Crystal record: Sr2CrGe2O8 (P4bm)

The starting structure is that of Ba2VSi2O8 (P4bm), with V replaced by Cr, Si replaced by Ge, and Ba replaced by Sr.

VASP relaxed the atoms and the lattice in PBE+U, with PBE PAW potentials (O, Cr_pv, Ge_d, Sr_sv), a 520 eV cutoff, Gaussian smearing of 0.05 eV, U = 3.7 eV on Cr d and 3×3×4 k-points along the computed cell's own vectors. r2SCAN was run once at that geometry, with no U, from the same starting spins. Its potential for Cr has the 3p shell in the core. The spins are collinear and spin–orbit coupling is left out, so no moment has an orbital part. An atom's moment is the part within a sphere round it, so the atoms' moments needn't add up to the cell's. In a test, such moments on V to Ni lay typically 0.2 to 0.4 μB from measured ordered moments. In a test, a search of spin orders like the one below ended with antiparallel spins for three in four known antiferromagnets, and with parallel ones for seven in eight ferromagnets.

Computing times, on virtual CPUs of a shared server
Method | k-points | Work | Runs | Total CPU time
PBE+U (VASP) | 3×3×4 | 1 cell of 26 atoms, relaxed | 3 | 72 min
r2SCAN (VASP) | 3×3×4 | 1 cell of 26 atoms, fixed geometry | 1 | 52 min
A total includes any relaxation, mostly from another method's geometry, and further runs for band edges, spin states, other properties or references, whose cells and meshes can differ.

A machine-learned potential finds that the relaxed structure, once disturbed, distorts and gains about 11 meV per atom or more. The PBE+U formation energy is against the pure elements, each relaxed by the same method but with no U on Cr. It includes the fitted corrections of Wang et al. (2021) that the Materials Project uses: −0.687 eV for each O and −1.999 eV for each Cr. In a test on known compounds, such values lay typically 0.05 eV per atom from measured enthalpies, and over 0.18 in one case of ten. It doesn't show whether the crystal is stable against other compounds.

The crystal is tetragonal, P4bm (No. 100), with a = 8.659 Å, c = 5.300 Å. These and the sites are of the conventional cell, and the computed one has 26 atoms.

Element | Site | Position | Spin moment in PBE+U (μB) | Spin moment in r2SCAN (μB)
O | 2a | 0, 0, 0.2455 | −0.24 | −0.11
O | 8d | 0.0895, 0.1939, 0.6742 | −0.03 | −0.01
O | 2b | 0, 1/2, 0.6511 | 0.00 | 0.01
O | 4c | 0.1315, 0.3685, 0.1809 | 0.00 | 0.00
Cr | 2a | 0, 0, 0.5659 | 2.29 | 2.04
Ge | 4c | 0.1355, 0.3645, 0.5071 | 0.01 | 0.01
Sr | 4c | 0.3297, 0.1703, 0.9686 | 0.00 | 0.00

Property | Method and value
Net spin moment of the 26-atom cell | PBE+U gives 4.00 μB, r2SCAN gives 3.99 μB
Formation energy | PBE+U gives −2.473 eV/atom
Volume | PBE+U gives 15.28 Å³ per atom

In PBE+U the state given has parallel spins, and a gap at the computed k-points. Its spins started with sizes of 4 μB on Cr. The crystal was first relaxed from a start with parallel spins, and one other pattern of signs was then tried at that geometry. The first state is the one given. The other had antiparallel spins that cancel, and lay 101 meV per atom of Cr above it. An order that wasn't tried may lie lower. The relaxation kept the symmetry of the atoms and their starting spins. Any distortions of under 0.02 Å were then averaged out.